Relaxed structures: SnSb2Te4

In SnSb2Te4, one Sn atom in 4 was replaced by Ti, Zn or Se. All runs used one cell of 28 atoms, in which the atoms and the lattice relaxed.

Ti substituting for Sn in SnSb2Te4 (R-3m), 1 in 4, spin-polarized, relaxed in r2SCAN+rVV10:
{"group": "R-3m", "cell": {"a": 8.66, "c": 41.593}, "sites": [["Sb", "6c", 0, 0, 0.4264], ["Sb", "18h", 0.0038, 0.5019, 0.5761], ["Sn", "9e", 0, 0.5, 0], ["Te", "6c", 0, 0, 0.1315], ["Te", "6c", 0, 0, 0.2887], ["Te", "18h", 0.0037, 0.5018, 0.1306], ["Te", "18h", 0.0205, 0.5102, 0.7082], ["Ti", "3a", 0, 0, 0]]}

Ti substituting for Sn in SnSb2Te4 (R-3m), 1 in 4, spin-polarized, relaxed in rVV10:
{"group": "R-3m", "cell": {"a": 8.887, "c": 41.287}, "sites": [["Sb", "6c", 0, 0, 0.4284], ["Sb", "18h", 0.0034, 0.5017, 0.574], ["Sn", "9e", 0, 0.5, 0], ["Te", "6c", 0, 0, 0.1343], ["Te", "6c", 0, 0, 0.2875], ["Te", "18h", 0.0038, 0.5019, 0.1331], ["Te", "18h", 0.0256, 0.5128, 0.7086], ["Ti", "3a", 0, 0, 0]]}

Zn substituting for Sn in SnSb2Te4 (R-3m), 1 in 4, relaxed in r2SCAN+rVV10:
{"group": "R-3m", "cell": {"a": 8.629, "c": 41.515}, "sites": [["Sb", "6c", 0, 0, 0.4237], ["Sb", "18h", 0.0035, 0.5018, 0.5757], ["Sn", "9e", 0, 0.5, 0], ["Te", "6c", 0, 0, 0.1324], ["Te", "6c", 0, 0, 0.2884], ["Te", "18h", 0.005, 0.5025, 0.1306], ["Te", "18h", 0.017, 0.5085, 0.7087], ["Zn", "3a", 0, 0, 0]]}

Zn substituting for Sn in SnSb2Te4 (R-3m), 1 in 4, relaxed in rVV10:
{"group": "R-3m", "cell": {"a": 8.839, "c": 41.414}, "sites": [["Sb", "6c", 0, 0, 0.4252], ["Sb", "18h", 0.0029, 0.5014, 0.5735], ["Sn", "9e", 0, 0.5, 0], ["Te", "6c", 0, 0, 0.1351], ["Te", "6c", 0, 0, 0.2873], ["Te", "18h", 0.0049, 0.5024, 0.1333], ["Te", "18h", 0.0168, 0.5084, 0.7098], ["Zn", "3a", 0, 0, 0]]}

Se substituting for Sn in SnSb2Te4 (R-3m), 1 in 4, relaxed in r2SCAN+rVV10:
28
Lattice="-8.6177 0.0493 0.0346 4.2662 7.4875 -0.0337 0.0823 -4.9787 -13.8084" pbc="T T T"
Sn -4.282 -4.924 -13.715
Sn -6.407 -1.244 -13.714
Te -6.503 -3.753 -11.998
Te -2.135 -3.679 -11.899
Te -4.254 -0.005 -11.899
Te 0.063 0.038 -11.943
Sb -4.209 -2.428 -10.181
Sb 0.078 -2.452 -9.903
Sb 2.16 1.249 -9.9
Sb -2.086 1.297 -9.903
Te -2.155 -1.242 -8.33
Te 0.039 2.505 -8.273
Te -4.228 2.585 -8.255
Te -6.43 -1.168 -8.239
Te 2.19 3.751 -5.56
Te -0.015 -0.007 -5.538
Te -4.276 0.073 -5.525
Te -2.098 3.815 -5.479
Sb -6.424 1.317 -3.922
Sb -2.166 1.259 -3.845
Sb -4.345 5.034 -3.844
Sb -0.114 4.959 -3.662
Te -4.327 2.529 -1.863
Te -0.006 2.578 -1.919
Te -2.121 6.244 -1.92
Te 2.242 6.321 -1.782
Se 4.058 7.37 -0.219
Sn -2.188 3.764 -0.002

Se substituting for Sn in SnSb2Te4 (R-3m), 1 in 4, relaxed in rVV10:
28
Lattice="-8.8301 0.047 0.0352 4.3744 7.6708 -0.0353 0.0832 -5.097 -13.8377" pbc="T T T"
Sn -4.378 -5.052 -13.764
Sn -6.566 -1.262 -13.764
Te -6.69 -3.86 -12.014
Te -2.183 -3.774 -11.891
Te -4.362 0 -11.89
Te 0.063 0.039 -11.934
Sb -4.306 -2.483 -10.133
Sb 0.072 -2.528 -9.88
Sb -2.156 1.33 -9.879
Sb 2.202 1.274 -9.868
Te -2.212 -1.275 -8.275
Te -6.594 -1.207 -8.183
Te -4.35 2.636 -8.196
Te 0.03 2.567 -8.218
Te -0.009 -0.003 -5.632
Te -4.384 0.064 -5.611
Te 2.235 3.846 -5.646
Te -2.164 3.898 -5.576
Sb -6.579 1.35 -3.979
Sb -2.213 1.285 -3.918
Sb -4.451 5.162 -3.918
Sb -0.124 5.076 -3.739
Te -0.004 2.634 -1.952
Te -2.179 6.401 -1.952
Te -4.431 2.589 -1.903
Te 2.344 6.501 -1.787
Se 4.237 7.594 -0.155
Sn -2.238 3.855 -0.001
